Computed properties of Ag2Nb2SeS5 (Cm)

Ag2Nb2SeS5 was modelled from AgNbSe3 (Cmcm) by replacing 83.3% of the Se by S in an ordered pattern.

How was it computed?
r2SCAN: meta-GGA DFT (VASP), gave the structure
PBEsol: plane-wave DFT (GPAW), relaxed for itself
PET-OMAD-S: machine-learned potential, relaxed for itself
SG4: plane-wave DFT (VASP), at the r2SCAN geometry

Computing times, on virtual CPUs of a shared Intel Xeon server
Method | k-points | One run
r2SCAN (VASP) | 10×10×4 | not given
PBEsol (GPAW) | 10×10×4 | 3 min on 8 CPUs
SG4 (VASP) | 10×10×4 | not given
HSE06 (VASP) | 10×10×4 | not given
PET-OMAD-S | n/a | under 1 s on 1 CPU
One run is the wall time to compute the 10-atom cell from scratch, at fixed geometry with those k-points, plus any analysis of its bands, orbitals and charges, which differs between methods. HSE06 (VASP) takes its exact exchange from every second k-point along each axis.

The formation energy's elemental references include the S8 molecule. SG4 is a GGA for solids, built on the semiclassical atom's expansion to fourth order. The density of states is a broadened average over interpolated bands, and can be 20% or more from the value at the Fermi level itself.

What does the calculation predict?
Property | r2SCAN | PBEsol | PET-OMAD-S | SG4
Formation energy (eV/atom) | −0.777 | −0.725 | −0.706 | n/a
Volume per atom (Å³) | 18.96 | 18.16 | 18.17 | n/a
Bulk modulus (GPa) | n/a | n/a | 91 | n/a
Density of states within 0.4 eV of E_F (states/eV per atom) | 0.08 | 0.14 | n/a | 0.13

It has no band gap in r2SCAN, and the states at the Fermi level are mainly Nb d and S p.

What is known of its stability?
At 0 K, PET-OMAD-S finds no imaginary vibration in a supercell of 40 atoms.

Where are the atoms?
Monoclinic, Cm (No. 8), with a = 14.084 Å, b = 3.417 Å, c = 7.881 Å, β = 90.3°
S 2a (0.8999, 0, 0.251), 2a (0.1030, 0, 0.754), 2a (0.3243, 0, 0.565), 2a (0.6771, 0, 0.065), 2a (0.3309, 0, 0.924)
Se 2a (0.6647, 0, 0.426)
Nb 2a (0.2662, 0, 0.241), 2a (0.7386, 0, 0.750)
Ag 2a (0.0042, 0, 0.007), 2a (0.9910, 0, 0.517)